Relaxed structures: IrSn

A uniaxial stress strained IrSn along [1-100]. Positive strain is tensile. The atoms and the rest of the lattice relaxed, so that the only stress is the imposed one.

IrSn (P63/mmc), +1.5% uniaxial strain along [1-100], relaxed in PBE (VASP):
{"group": "Cmcm", "cell": {"a": 4.001, "b": 7.094, "c": 5.642}, "sites": [["Ir", "4a", 0, 0, 0], ["Sn", "4c", 0, 0.3301, 0.25]]}

IrSn (P63/mmc), +3% uniaxial strain along [1-100], relaxed in PBE (VASP):
{"group": "Cmcm", "cell": {"a": 3.961, "b": 7.199, "c": 5.633}, "sites": [["Ir", "4a", 0, 0, 0], ["Sn", "4c", 0, 0.3268, 0.25]]}

IrSn (P63/mmc), +4.5% uniaxial strain along [1-100], relaxed in PBE (VASP):
{"group": "Cmcm", "cell": {"a": 3.917, "b": 7.304, "c": 5.626}, "sites": [["Ir", "4a", 0, 0, 0], ["Sn", "4c", 0, 0.3235, 0.25]]}

IrSn (P63/mmc), +4.5% uniaxial strain along [1-100], other dimensions held, relaxed in PBE (VASP):
{"group": "Cmcm", "cell": {"a": 4.035, "b": 7.304, "c": 5.656}, "sites": [["Ir", "4a", 0, 0, 0], ["Sn", "4c", 0, 0.3278, 0.25]]}
